Relaxed structures: Sc2Au3Ag

Films of Sc2Au3Ag with (110) faces were cut to different thicknesses. Each has the bulk's composition, and bare surfaces. The in-plane lattice was held at the bulk's, and all atoms relaxed.

The (110) surface of Sc2Au3Ag (P4mm), 5.0 Å film, relaxed in r2SCAN:
12
Lattice="8.7769 0 0 0 5.0115 0 0 0 15.4826" pbc="T T F"
Au 1.469 0 6.543
Sc 4.487 0 6.54
Au 7.387 0 6.478
Ag 2.948 2.506 6.482
Au 5.779 2.506 6.488
Sc 8.74 2.506 6.566
Sc 8.74 0 8.917
Au 1.469 2.506 8.939
Sc 4.487 2.506 8.942
Ag 2.948 0 9.001
Au 5.779 0 8.994
Au 7.387 2.506 9.005

The (110) surface of Sc2Au3Ag (P4mm), 5.0 Å film, relaxed in PBEsol:
12
Lattice="8.7034 0 0 0 4.9639 0 0 0 15.4826" pbc="T T F"
Sc 4.439 0 6.529
Au 7.323 0 6.52
Ag 2.934 2.482 6.51
Au 5.737 2.482 6.525
Sc 8.674 2.482 6.545
Au 1.447 0 6.574
Sc 8.674 0 8.937
Au 1.447 2.482 8.908
Ag 2.934 0 8.973
Au 5.737 0 8.958
Sc 4.439 2.482 8.954
Au 7.323 2.482 8.963

The (110) surface of Sc2Au3Ag (P4mm), 7.4 Å film, relaxed in r2SCAN:
18
Lattice="8.7769 0 0 0 5.0115 0 0 0 17.9651" pbc="T T F"
Sc 4.489 0 6.438
Au 7.379 0 6.528
Ag 2.942 2.506 6.521
Au 5.792 2.506 6.512
Sc 8.745 2.506 6.503
Au 1.48 0 6.553
Ag 2.956 0 8.983
Au 5.752 0 8.983
Sc 8.767 0 8.983
Au 1.454 2.506 8.983
Sc 4.461 2.506 8.983
Au 7.389 2.506 8.983
Au 1.48 0 11.412
Au 7.379 0 11.437
Ag 2.942 2.506 11.444
Sc 4.489 0 11.527
Au 5.792 2.506 11.453
Sc 8.745 2.506 11.462

The (110) surface of Sc2Au3Ag (P4mm), 7.4 Å film, relaxed in PBEsol:
18
Lattice="8.7034 0 0 0 4.9639 0 0 0 17.9651" pbc="T T F"
Sc 4.437 0 6.454
Sc 8.681 2.482 6.507
Au 1.464 0 6.584
Au 7.311 0 6.568
Ag 2.919 2.482 6.553
Au 5.753 2.482 6.554
Ag 2.938 0 8.983
Au 5.71 0 8.983
Sc 8.702 0 8.983
Au 1.438 2.482 8.983
Sc 4.411 2.482 8.983
Au 7.328 2.482 8.983
Au 1.464 0 11.381
Au 7.311 0 11.397
Ag 2.919 2.482 11.413
Au 5.753 2.482 11.412
Sc 4.437 0 11.511
Sc 8.681 2.482 11.458

The (110) surface of Sc2Au3Ag (P4mm), 9.9 Å film, relaxed in r2SCAN:
24
Lattice="8.7769 0 0 0 5.0115 0 0 0 20.4477" pbc="T T F"
Sc 4.49 0 6.427
Au 1.485 0 6.535
Au 7.385 0 6.505
Ag 2.939 2.506 6.494
Au 5.796 2.506 6.492
Sc 8.748 2.506 6.484
Sc 4.464 2.506 8.947
Ag 2.937 0 8.994
Au 5.767 0 8.974
Sc 8.767 0 8.964
Au 1.464 2.506 8.975
Au 7.38 2.506 8.992
Au 1.464 0 11.472
Sc 4.464 0 11.501
Au 7.38 0 11.456
Ag 2.937 2.506 11.454
Au 5.767 2.506 11.474
Sc 8.767 2.506 11.484
Au 1.485 2.506 13.912
Au 7.385 2.506 13.943
Ag 2.939 0 13.953
Au 5.796 0 13.956
Sc 8.748 0 13.963
Sc 4.49 2.506 14.021

The (110) surface of Sc2Au3Ag (P4mm), 9.9 Å film, relaxed in PBEsol:
24
Lattice="8.7034 0 0 0 4.9639 0 0 0 20.4477" pbc="T T F"
Sc 4.438 0 6.459
Ag 2.918 2.482 6.535
Au 5.756 2.482 6.54
Sc 8.683 2.482 6.501
Au 1.468 0 6.58
Au 7.317 0 6.555
Ag 2.916 0 9.005
Au 5.729 0 8.986
Sc 8.7 0 8.981
Au 1.45 2.482 8.981
Sc 4.416 2.482 8.962
Au 7.314 2.482 8.997
Ag 2.916 2.482 11.443
Au 1.45 0 11.467
Sc 4.416 0 11.485
Au 7.314 0 11.451
Au 5.729 2.482 11.462
Sc 8.7 2.482 11.467
Ag 2.918 0 13.913
Au 5.756 0 13.908
Sc 8.683 0 13.946
Au 1.468 2.482 13.868
Au 7.317 2.482 13.893
Sc 4.438 2.482 13.989

The (110) surface of Sc2Au3Ag (P4mm), 12.4 Å film, relaxed in r2SCAN:
30
Lattice="8.7769 0 0 0 5.0115 0 0 0 22.9302" pbc="T T F"
Sc 4.487 0 6.425
Au 1.487 0 6.517
Au 7.384 0 6.489
Ag 2.937 2.506 6.475
Au 5.797 2.506 6.472
Sc 8.749 2.506 6.487
Sc 4.464 2.506 8.935
Ag 2.935 0 8.981
Au 5.775 0 8.961
Sc 8.768 0 8.953
Au 1.47 2.506 8.969
Au 7.379 2.506 8.979
Au 1.475 0 11.465
Sc 4.465 0 11.465
Au 7.371 0 11.465
Ag 2.922 2.506 11.465
Au 5.782 2.506 11.465
Sc 8.77 2.506 11.465
Ag 2.935 0 13.949
Au 5.775 0 13.969
Sc 8.768 0 13.977
Au 1.47 2.506 13.961
Sc 4.464 2.506 13.995
Au 7.379 2.506 13.952
Au 1.487 0 16.413
Au 7.384 0 16.442
Sc 8.749 2.506 16.444
Sc 4.487 0 16.505
Ag 2.937 2.506 16.455
Au 5.797 2.506 16.459

The (110) surface of Sc2Au3Ag (P4mm), 12.4 Å film, relaxed in PBEsol:
30
Lattice="8.7034 0 0 0 4.9639 0 0 0 22.9302" pbc="T T F"
Sc 4.437 0 6.467
Ag 2.917 2.482 6.533
Au 5.757 2.482 6.536
Sc 8.684 2.482 6.514
Au 1.469 0 6.575
Au 7.316 0 6.551
Ag 2.916 0 9.002
Au 5.735 0 8.984
Sc 8.701 0 8.981
Au 1.455 2.482 8.988
Sc 4.416 2.482 8.966
Au 7.314 2.482 8.998
Au 1.463 0 11.465
Sc 4.418 0 11.465
Au 7.301 0 11.465
Ag 2.899 2.482 11.465
Au 5.747 2.482 11.465
Sc 8.702 2.482 11.465
Ag 2.916 0 13.928
Au 5.735 0 13.946
Sc 8.701 0 13.949
Au 1.455 2.482 13.942
Au 7.314 2.482 13.932
Sc 4.416 2.482 13.964
Au 1.469 0 16.355
Au 7.316 0 16.38
Ag 2.917 2.482 16.398
Au 5.757 2.482 16.395
Sc 8.684 2.482 16.416
Sc 4.437 0 16.463
